Relaxed structures: Y5Ni2Bi

One point defect at a time was put into Y5Ni2Bi: Ni-on-Y antisite (14-fold site); Bi vacancy; Ni interstitial. The perfect cell has 32 atoms. Its lattice was held, and the atoms relaxed.

Y5Ni2Bi (Fmmm), relaxed in r2SCAN:
{"group": "Fmmm", "cell": {"a": 10.918, "b": 10.918, "c": 13.438}, "sites": [["Bi", "8f", 0.25, 0.25, 0.25], ["Ni", "8g", 0.1323, 0, 0.5], ["Ni", "8h", 0, 0.1313, 0], ["Y", "8e", 0.25, 0.25, 0], ["Y", "16m", 0, 0.1554, 0.366], ["Y", "16n", 0.1554, 0, 0.1343]]}

Y5Ni2Bi (Fmmm), relaxed in PBEsol:
{"group": "Fmmm", "cell": {"a": 10.752, "b": 10.752, "c": 13.352}, "sites": [["Bi", "8f", 0.25, 0.25, 0.25], ["Ni", "8g", 0.13, 0, 0.5], ["Ni", "8h", 0, 0.1307, 0], ["Y", "8e", 0.25, 0.25, 0], ["Y", "16m", 0, 0.1563, 0.3654], ["Y", "16n", 0.1564, 0, 0.1344]]}

A neutral Ni-on-Y antisite (14-fold site) in Y5Ni2Bi (Fmmm), 32-atom cell, relaxed in r2SCAN:
{"group": "C2/m", "cell": {"a": 10.918, "b": 13.438, "c": 10.918, "beta": 90.0}, "sites": [["Bi", "4g", 0, 0.2668, 0], ["Bi", "4h", 0, 0.2476, 0.5], ["Ni", "2a", 0, 0, 0], ["Ni", "4i", 0.1212, 0.5, 0.2491], ["Ni", "4i", 0.1257, 0, 0.747], ["Ni", "4i", 0.2451, 0, 0.3803], ["Ni", "4i", 0.2497, 0, 0.1251], ["Y", "2b", 0, 0.5, 0], ["Y", "2c", 0, 0, 0.5], ["Y", "2d", 0, 0.5, 0.5], ["Y", "8j", 0.0781, 0.1262, 0.2284], ["Y", "8j", 0.0996, 0.368, 0.7477], ["Y", "8j", 0.2275, 0.1257, 0.9218], ["Y", "8j", 0.2484, 0.3666, 0.401]]}

A neutral Ni-on-Y antisite (14-fold site) in Y5Ni2Bi (Fmmm), 32-atom cell, relaxed in PBEsol:
{"group": "C2/m", "cell": {"a": 10.752, "b": 13.352, "c": 10.752, "beta": 90.0}, "sites": [["Bi", "4g", 0, 0.2671, 0], ["Bi", "4h", 0, 0.2467, 0.5], ["Ni", "2a", 0, 0, 0], ["Ni", "4i", 0.1205, 0.5, 0.2476], ["Ni", "4i", 0.1276, 0, 0.7488], ["Ni", "4i", 0.2442, 0, 0.381], ["Ni", "4i", 0.248, 0, 0.1272], ["Y", "2b", 0, 0.5, 0], ["Y", "2c", 0, 0, 0.5], ["Y", "2d", 0, 0.5, 0.5], ["Y", "8j", 0.0767, 0.1268, 0.2295], ["Y", "8j", 0.0996, 0.3674, 0.7469], ["Y", "8j", 0.2281, 0.1263, 0.9231], ["Y", "8j", 0.2478, 0.3661, 0.4011]]}

A neutral Bi vacancy in Y5Ni2Bi (Fmmm), 32-atom cell, relaxed in r2SCAN:
{"group": "C222", "cell": {"a": 10.918, "b": 13.438, "c": 10.918}, "sites": [["Bi", "2b", 0, 0.5, 0], ["Bi", "2c", 0, 0.5, 0.5], ["Bi", "2d", 0, 0, 0.5], ["Ni", "4k", 0.25, 0.25, 0.1158], ["Ni", "4k", 0.25, 0.25, 0.3832], ["Ni", "8l", 0.1168, 0.2488, 0.7542], ["Y", "4g", 0, 0.2555, 0], ["Y", "4h", 0, 0.2483, 0.5], ["Y", "8l", 0.0926, 0.1164, 0.2486], ["Y", "8l", 0.0968, 0.3844, 0.2507], ["Y", "8l", 0.2478, 0.1158, 0.9069], ["Y", "8l", 0.2499, 0.3842, 0.5966]]}

A neutral Bi vacancy in Y5Ni2Bi (Fmmm), 32-atom cell, relaxed in PBEsol:
{"group": "C222", "cell": {"a": 10.752, "b": 13.352, "c": 10.752}, "sites": [["Bi", "2b", 0, 0.5, 0], ["Bi", "2c", 0, 0.5, 0.5], ["Bi", "2d", 0, 0, 0.5], ["Ni", "4k", 0.25, 0.25, 0.1179], ["Ni", "4k", 0.25, 0.25, 0.3815], ["Ni", "8l", 0.1186, 0.2493, 0.7544], ["Y", "4g", 0, 0.2566, 0], ["Y", "4h", 0, 0.2477, 0.5], ["Y", "8l", 0.0912, 0.1161, 0.2477], ["Y", "8l", 0.0961, 0.3848, 0.251], ["Y", "8l", 0.2465, 0.1153, 0.9083], ["Y", "8l", 0.2497, 0.3844, 0.5958]]}

A neutral Ni interstitial in Y5Ni2Bi (Fmmm), 32-atom cell, relaxed in r2SCAN:
33
Lattice="-3.86 3.86 -6.7192 3.86 -3.86 -6.7192 -7.7199 -7.7199 0" pbc="T T T"
Y -5.108 -6.472 -11.63
Y -2.972 -0.888 -11.6
Ni -1.185 -2.675 -11.264
Bi -3.782 -3.882 -10.092
Bi 0.022 -0.077 -10.092
Y -4.974 -8.993 -8.481
Y -2.586 -6.606 -8.481
Y -6.558 -5.022 -8.478
Y -1.329 -2.531 -8.473
Y -5.046 -1.272 -8.518
Y -2.588 1.186 -8.518
Ni -4.862 1.002 -6.883
Ni -2.844 -8.736 -6.665
Y -7.557 -7.761 -6.745
Ni -4.826 -6.754 -6.712
Ni -8.725 -4.866 -6.721
Ni -1.113 -4.841 -6.738
Y -3.819 -4.023 -6.745
Ni -6.714 -2.854 -6.721
Ni 0.981 -2.747 -6.738
Ni -2.842 -1.018 -6.721
Y -7.504 0.107 -6.638
Y -3.967 3.644 -6.638
Y -4.997 -8.974 -4.89
Y -2.606 -6.582 -4.89
Y -6.537 -5.042 -4.921
Y -1.385 -2.475 -4.859
Y -5.009 -1.419 -4.949
Y -2.441 1.149 -4.949
Bi -7.645 -7.727 -3.314
Bi -3.853 -3.934 -3.314
Y -2.794 -1.066 -1.815
Y -5.123 -6.457 -1.704

A neutral Ni interstitial in Y5Ni2Bi (Fmmm), 32-atom cell, relaxed in PBEsol:
33
Lattice="-3.8013 3.8013 -6.6761 3.8013 -3.8013 -6.6761 -7.6025 -7.6025 0" pbc="T T T"
Y -5.043 -6.36 -11.553
Y -2.958 -0.843 -11.488
Ni -1.194 -2.607 -11.189
Bi -3.712 -3.827 -10.031
Bi 0.026 -0.09 -10.031
Y -4.977 -1.273 -8.461
Y -2.528 1.176 -8.461
Y -4.899 -8.873 -8.436
Y -2.531 -6.505 -8.436
Y -6.461 -4.943 -8.437
Y -1.316 -2.486 -8.417
Ni -4.754 0.953 -6.844
Y -7.427 -7.635 -6.71
Ni -4.746 -6.658 -6.675
Ni -8.578 -4.78 -6.672
Ni -1.087 -4.756 -6.703
Y -3.769 -3.977 -6.71
Ni -6.624 -2.825 -6.672
Ni 0.954 -2.715 -6.703
Ni -2.824 -0.978 -6.687
Ni -2.809 -8.595 -6.624
Y -7.371 0.118 -6.582
Y -3.919 3.569 -6.582
Y -4.927 -8.848 -4.86
Y -2.556 -6.477 -4.86
Y -6.435 -4.969 -4.881
Y -4.932 -1.406 -4.907
Y -2.396 1.131 -4.907
Y -1.392 -2.409 -4.847
Bi -7.516 -7.628 -3.289
Bi -3.776 -3.888 -3.289
Y -2.744 -1.057 -1.81
Y -5.06 -6.344 -1.692
